Relaxed structures: Na6HgSb

In Na6HgSb, one Sb atom in 6 was replaced by In or Sn. All runs used one cell of 48 atoms, in which the atoms and the lattice relaxed.

Na6HgSb (P-6m2), relaxed in PBEsol (VASP):
{"group": "P-6m2", "cell": {"a": 6.863, "c": 5.443}, "sites": [["Hg", "1c", "1/3", "2/3", 0], ["Na", "3j", 0.3531, 0.1766, 0], ["Na", "3k", 0.1737, 0.3474, 0.5], ["Sb", "1f", "2/3", "1/3", 0.5]]}

In substituting for Sb in Na6HgSb (P-6m2), 1 in 6, relaxed in PBEsol (VASP):
{"group": "P-62m", "cell": {"a": 11.859, "c": 10.973}, "sites": [["Hg", "6i", 0, 0.6677, 0.2507], ["In", "1b", 0, 0, 0.5], ["Na", "3f", 0, 0.5074, 0], ["Na", "3g", 0, 0.5068, 0.5], ["Na", "6i", 0, 0.1571, 0.248], ["Na", "6j", 0.1604, 0.8269, 0], ["Na", "6k", 0.1614, 0.8263, 0.5], ["Na", "12l", 0.1759, 0.5102, 0.2499], ["Sb", "1a", 0, 0, 0], ["Sb", "2c", "1/3", "2/3", 0], ["Sb", "2d", "1/3", "2/3", 0.5]]}

Sn substituting for Sb in Na6HgSb (P-6m2), 1 in 6, relaxed in PBEsol (VASP):
{"group": "P-62m", "cell": {"a": 11.868, "c": 10.932}, "sites": [["Hg", "6i", 0, 0.3329, 0.2498], ["Na", "3f", 0, 0.4931, 0], ["Na", "3g", 0, 0.4929, 0.5], ["Na", "6i", 0, 0.8434, 0.2507], ["Na", "6j", 0.1603, 0.3335, 0], ["Na", "6k", 0.16, 0.3328, 0.5], ["Na", "12l", 0.1764, 0.6665, 0.25], ["Sb", "1b", 0, 0, 0.5], ["Sb", "2c", "1/3", "2/3", 0], ["Sb", "2d", "1/3", "2/3", 0.5], ["Sn", "1a", 0, 0, 0]]}
